Relaxed structures from a DFT study of β-Ga2O3 (C2/m) with Ta on 4.17% of the Ga sites (1.6×10²¹ cm⁻³); periodic array of neutral dopants, site beside 6 O, at the undoped r2SCAN lattice

They can include metastable forms, forms that only their symmetry keeps from distorting, and reference structures, such as a clean host or a free molecule. Many lattices were held, and may come from another functional.

A doped cell (23 Ga, 36 O and 1 Ta atoms, net moment 1 μB), relaxed in r2SCAN on the undoped crystal's lattice:
60
Lattice="4.7396 4.5596 5.6432 -4.7396 4.5596 -5.6432 -7.5168 4.5596 5.6385" pbc="T T T"
Ga -4.042 4.554 -3.983
O -3.559 4.564 -2.215
Ga -6.833 7.599 -1.679
O -5.829 6.085 -1.387
Ga -3.924 6.084 -1.058
O -2.037 3.039 -0.355
O -8.157 7.599 -0.355
O -2.048 6.079 -0.337
O -4.09 4.554 0.324
O -4.096 7.6 0.34
O -10.231 9.116 0.339
Ga -2.217 1.521 1.038
Ga -2.217 4.557 1.039
Ga -8.311 6.143 1.031
Ga -8.311 9.055 1.031
Ga -2.224 7.598 1.054
O -0.315 1.509 1.373
O -0.315 4.571 1.372
O -6.403 6.087 1.404
O -0.315 7.6 1.37
O -6.403 9.113 1.404
Ga 0.637 3.04 1.684
Ga -5.352 4.599 1.665
Ga 0.698 6.086 1.661
Ga -5.385 7.6 1.689
O -2.588 3.039 2.196
O -2.614 6.073 2.202
O -8.709 7.599 2.213
O -2.614 9.124 2.202
O -8.676 10.554 2.231
O 1.208 3.041 3.427
O -4.933 4.541 3.437
O 1.181 6.077 3.429
O -4.933 10.656 3.439
O -4.918 7.599 3.482
Ga -2.089 6.069 3.958
Ga -8.224 7.599 3.982
Ga -2.088 9.13 3.957
Ga -8.225 10.62 4.03
O -7.228 12.158 4.215
O -1.089 4.555 4.255
O -7.209 6.088 4.275
O -1.112 7.6 4.274
O -7.21 9.11 4.273
Ga 0.815 4.558 4.586
Ga -5.318 6.044 4.574
Ga 0.818 7.601 4.572
Ga -5.319 9.151 4.575
Ga -5.325 12.158 4.603
O 2.692 4.56 5.306
O -3.41 6.002 5.308
O -3.409 9.197 5.308
O 0.649 6.086 5.968
O -5.49 7.601 6.032
O -5.491 10.641 5.982
Ta -3.573 7.6 6.727
O -1.63 7.6 7.015
Ga -0.613 6.041 7.309
O -3.935 9.204 7.874
Ga -3.485 9.138 9.674
